Ba3Ga2O6 (I4/mmm)

Ba3Ga2O6 was derived from Ba3In2O6 (I4/mmm) by replacing In by Ga.

Method
The geometry is from r2SCAN (our DFT code, 500 eV cutoff) under symmetry constraints. Single-point runs followed with the hybrid HSE06 (our DFT code). Values from PBEsol (our DFT code) follow a separate relaxation.

Computing times, on virtual CPUs of a shared AMD EPYC server
Method | k-points | One run
r2SCAN (our DFT code) | 8×8×8 | 62 s on 1 CPU
r2SCAN (VASP) | 8×8×8 | not given
PBEsol (our DFT code) | 8×8×8 | 53 s on 1 CPU
rSCAN (VASP) | 8×8×8 | not given
MS1 (VASP) | 8×8×8 | not given
HSE06 (our DFT code) | 8×8×8 | 59 s on 12 CPUs
r2SCAN0 (our DFT code) | 4×4×4 | 52 s on 2 CPUs
One run is the wall time to compute the 11-atom cell from scratch, at fixed geometry with those k-points, plus any analysis of its bands, orbitals and charges, which differs between methods.

A machine-learned potential finds that this structure, once disturbed, distorts and gains at least 46 meV per atom.

Properties
Band gap (eV): r2SCAN gives 1.38, HSE06 gives 2.41, PBEsol gives 0.96
Formation energy (eV/atom): r2SCAN gives −2.541, PBEsol gives −2.397
Volume per atom (Å³): r2SCAN gives 15.45, PBEsol gives 15.17
Bulk modulus (GPa): PBEsol gives 107
Harmonic-mean electron mass (m_e): r2SCAN gives 0.385, HSE06 gives 0.394, PBEsol gives 0.343

In r2SCAN the gap is indirect; the valence edge is mainly O p. r2SCAN0 typically makes a semiconductor's gap 0.7 eV too wide. The hybrid r2SCAN0 in our DFT code disagrees on the band gap, giving 3.43 eV.

Stability
At 0 K, PBEsol finds no imaginary vibration at the zone centre, though the machine-learned potential MACE-MPA-0 finds it unstable, with imaginary vibration in a supercell of 44 atoms (down to 186i cm⁻¹).

Structure
data_Ba3Ga2O6
_symmetry_space_group_name_H-M 'I4/mmm'
_symmetry_Int_Tables_number 139
_cell_length_a 3.961
_cell_length_b 3.961
_cell_length_c 21.653
_cell_angle_alpha 90
_cell_angle_beta 90
_cell_angle_gamma 90
loop_
_atom_site_label
_atom_site_fract_x
_atom_site_fract_y
_atom_site_fract_z
O1 0 0 0.3084
O2 0 0.5 0.0873
Ga1 0 0 0.3947
Ba1 0 0 0
Ba2 0 0 0.182